Relaxed structures: SnS2

One point defect at a time was put into a sheet of SnS2: S vacancy; S-on-Sn antisite. The perfect cell has 36 atoms. Its lattice was held, and the atoms relaxed.

A neutral S vacancy in a sheet of SnS2, 36-atom cell, relaxed in PBE (GPAW):
35
Lattice="0 12.7979 0 -11.0833 -6.3989 0 0 0 15.9576" pbc="T T F"
S -3.854 -0.09 6.307
S -0.002 6.582 6.307
S -1.785 3.163 6.393
S -9.192 -3.167 6.473
S -7.414 -0.005 6.487
S -9.187 3.243 6.534
S -5.581 3.249 6.527
S -3.757 6.408 6.527
S -5.555 9.534 6.534
S -1.856 9.622 6.487
S -0.006 12.744 6.473
S -7.569 6.503 6.837
Sn -11.005 -1.92 7.582
Sn -1.992 0.892 7.582
Sn -5.568 1.063 7.919
Sn -3.679 4.257 7.933
Sn -1.858 7.49 7.919
Sn -7.395 -2.162 8.001
Sn -9.202 1.116 7.961
Sn -11.061 4.285 8.001
Sn -3.721 10.611 7.961
Sn -7.409 4.299 8.13
Sn -5.58 7.466 8.13
Sn -9.38 -5.25 8.537
S -3.528 2.065 9.289
S -1.705 5.222 9.289
S -9.325 -1.08 9.372
S -5.509 -1.033 9.415
S -1.88 -0.983 9.372
S -0.012 8.487 9.415
S -7.333 2.074 9.487
S -5.454 5.282 9.545
S -3.615 8.514 9.487
S -7.174 -4.101 9.681
S -9.272 5.064 9.681
